Relaxed structures: Ga4Al3P7

In Ga4Al3P7, one Ga atom in 8 (site 2 of 2) was replaced by In or Pb. All runs used one cell of 28 atoms, in which the atoms and the lattice relaxed.

Ga4Al3P7 (Imm2), relaxed in r2SCAN+SOC:
{"group": "Imm2", "cell": {"a": 3.865, "b": 27.051, "c": 5.462}, "sites": [["Al", "2b", 0, 0.5, 0], ["Al", "4d", 0, 0.357, 0.9997], ["Ga", "4d", 0, 0.0714, 0], ["Ga", "4d", 0, 0.2144, 0.0001], ["P", "2a", 0, 0, 0.2501], ["P", "4d", 0, 0.1429, 0.2499], ["P", "4d", 0, 0.2856, 0.2504], ["P", "4d", 0, 0.4285, 0.2498]]}

In substituting for Ga (site 2 of 2) in Ga4Al3P7 (Imm2), 1 in 8, relaxed in r2SCAN:
28
Lattice="-3.8877 -0.0001 -5.4901 -3.8876 0.0001 5.49 1.9438 13.6071 -2.7447" pbc="T T T"
Ga -3.887 1.942 -5.489
Al -3.887 9.72 -5.489
Al -3.886 13.595 -5.485
P -3.887 0.007 -4.109
P -3.887 3.89 -4.125
P -3.887 7.775 -4.121
P -3.886 11.656 -4.11
P -0.002 11.7 -4.102
Al -1.945 3.855 -2.75
Al -1.945 0.013 -2.74
Ga -1.944 7.812 -2.748
Ga -1.945 11.65 -2.739
Ga -5.831 11.678 -2.741
P -5.925 5.836 -1.465
P -1.849 5.835 -1.464
P -5.824 1.922 -1.362
P -1.951 1.938 -1.358
P -5.826 9.745 -1.36
P -1.95 9.727 -1.357
P -1.945 13.566 -1.355
Ga -3.888 1.868 0.002
In -3.888 5.827 0.002
Ga 0 5.835 -0.01
Al -3.888 9.786 0.001
P -3.888 3.74 1.421
P -3.888 7.912 1.417
Al -1.943 3.85 2.74
Ga -1.944 7.82 2.742

In substituting for Ga (site 2 of 2) in Ga4Al3P7 (Imm2), 1 in 8, relaxed in PBEsol:
28
Lattice="-3.8793 -0.0002 -5.4782 -3.8792 0.0002 5.4781 1.9395 13.576 -2.7386" pbc="T T T"
Ga -3.879 1.938 -5.477
Al -3.879 9.697 -5.476
Al -3.878 13.564 -5.473
P -3.878 0.008 -4.103
P -3.879 3.881 -4.119
P -3.879 7.754 -4.11
P -3.878 11.629 -4.099
P -0.002 11.674 -4.09
Al -1.941 0.014 -2.734
Al -1.942 3.848 -2.744
Ga -1.94 7.793 -2.742
Ga -1.941 11.621 -2.734
Ga -5.818 11.652 -2.735
P -5.912 5.826 -1.46
P -1.846 5.825 -1.458
P -5.812 1.919 -1.356
P -1.947 1.935 -1.352
P -5.814 9.724 -1.36
P -1.945 9.704 -1.356
P -1.941 13.533 -1.353
Ga -3.88 1.862 0.002
In -3.879 5.811 0.002
Ga 0 5.823 -0.008
Al -3.88 9.765 0
P -3.88 3.73 1.416
P -3.88 7.889 1.413
Al -1.937 3.843 2.735
Ga -1.939 7.803 2.736

In substituting for Ga (site 2 of 2) in Ga4Al3P7 (Imm2), 1 in 8, relaxed in r2SCAN+SOC:
28
Lattice="-3.8874 -0.0001 -5.4898 -3.8874 0.0001 5.4898 1.9436 13.6063 -2.7446" pbc="T T T"
Ga -3.887 1.942 -5.489
Al -3.887 9.72 -5.488
Al -3.886 13.594 -5.485
P -3.886 0.007 -4.109
P -3.887 3.889 -4.124
P -3.887 7.774 -4.121
P -3.886 11.656 -4.11
P -0.002 11.699 -4.102
Al -1.945 3.855 -2.75
Al -1.945 0.012 -2.74
Ga -1.944 7.811 -2.747
Ga -1.945 11.649 -2.739
Ga -5.83 11.677 -2.741
P -5.925 5.836 -1.465
P -1.85 5.835 -1.463
P -5.824 1.922 -1.361
P -1.951 1.938 -1.358
P -5.826 9.744 -1.36
P -1.949 9.727 -1.357
P -1.945 13.566 -1.355
Ga -3.888 1.869 0.002
In -3.887 5.827 0.002
Ga 0 5.835 -0.01
Al -3.888 9.786 0.001
P -3.888 3.74 1.421
P -3.888 7.911 1.416
Al -1.943 3.85 2.74
Ga -1.944 7.819 2.742

Pb substituting for Ga (site 2 of 2) in Ga4Al3P7 (Imm2), 1 in 8, relaxed in r2SCAN:
28
Lattice="-3.8986 0.0041 -5.5179 -3.8983 -0.004 5.5177 1.949 13.68 -2.7689" pbc="T T T"
Ga -3.898 5.873 -5.516
Al -3.898 9.783 -5.525
Al -3.897 13.663 -5.521
P -3.897 0.019 -4.128
P -3.898 3.914 -4.144
P -3.897 7.828 -4.148
P -3.895 11.72 -4.138
P -0.004 11.798 -4.127
Al -1.951 0.029 -2.752
Al -5.844 3.836 -2.759
Al -1.953 3.846 -2.76
Ga -1.946 7.887 -2.773
Ga -1.948 11.7 -2.762
P -6.051 5.874 -1.569
P -1.746 5.871 -1.565
P -5.832 1.916 -1.359
P -1.966 1.944 -1.353
P -5.84 9.822 -1.372
P -1.957 9.786 -1.366
P -1.951 13.599 -1.359
Ga -3.899 1.807 0.005
Ga 0 1.951 -0.001
Pb -3.899 5.831 -0.005
Al -3.899 9.9 -0.017
P -3.9 8.085 1.45
P -3.899 3.594 1.504
Ga -1.952 7.9 2.745
Ga -1.95 11.753 2.751

Pb substituting for Ga (site 2 of 2) in Ga4Al3P7 (Imm2), 1 in 8, relaxed in PBEsol:
28
Lattice="-3.8887 0.0031 -5.5075 -3.888 -0.0029 5.507 1.9438 13.6363 -2.7609" pbc="T T T"
Ga -3.888 1.949 -5.508
Ga -3.888 5.854 -5.488
Al -3.888 9.751 -5.511
Al -3.887 13.62 -5.509
P -3.887 0.019 -4.122
P -3.888 3.899 -4.133
P -3.887 7.802 -4.131
P -3.885 11.682 -4.126
P -0.004 11.761 -4.114
Al -5.829 3.826 -2.752
Al -1.948 3.836 -2.753
Ga -1.94 7.86 -2.765
Ga -1.943 11.661 -2.757
Al -1.946 0.031 -2.749
P -6.046 5.858 -1.562
P -1.732 5.853 -1.556
P -5.819 1.911 -1.355
P -5.827 9.792 -1.371
P -1.95 9.753 -1.364
P -1.946 13.554 -1.356
P -1.959 1.94 -1.349
Ga -3.889 1.8 0.002
Pb -3.889 5.81 -0.015
Al -3.889 9.869 -0.017
P -3.89 8.047 1.443
P -3.889 3.59 1.494
Ga -1.948 7.876 2.742
Ga -1.945 11.717 2.747

Pb substituting for Ga (site 2 of 2) in Ga4Al3P7 (Imm2), 1 in 8, relaxed in r2SCAN+SOC:
28
Lattice="-3.8975 0.004 -5.5174 -3.8973 -0.004 5.5172 1.9485 13.6738 -2.7685" pbc="T T T"
Ga -3.897 5.87 -5.511
Al -3.897 9.779 -5.524
Al -3.896 13.657 -5.52
P -3.896 0.018 -4.127
P -3.897 3.912 -4.142
P -3.896 7.825 -4.146
P -3.894 11.715 -4.137
P -0.004 11.791 -4.127
Al -1.95 0.028 -2.752
Al -5.844 3.835 -2.759
Al -1.952 3.845 -2.76
Ga -1.945 7.882 -2.772
Ga -1.948 11.696 -2.762
P -6.049 5.871 -1.565
P -1.745 5.868 -1.561
P -5.831 1.917 -1.359
P -1.965 1.944 -1.354
P -5.84 9.817 -1.372
P -1.956 9.781 -1.366
P -1.951 13.595 -1.359
Ga -3.898 1.81 0.005
Ga 0 1.95 0
Pb -3.897 5.83 -0.01
Al -3.898 9.892 -0.017
P -3.899 8.075 1.448
P -3.898 3.601 1.501
Ga -1.952 7.895 2.745
Ga -1.949 11.747 2.751
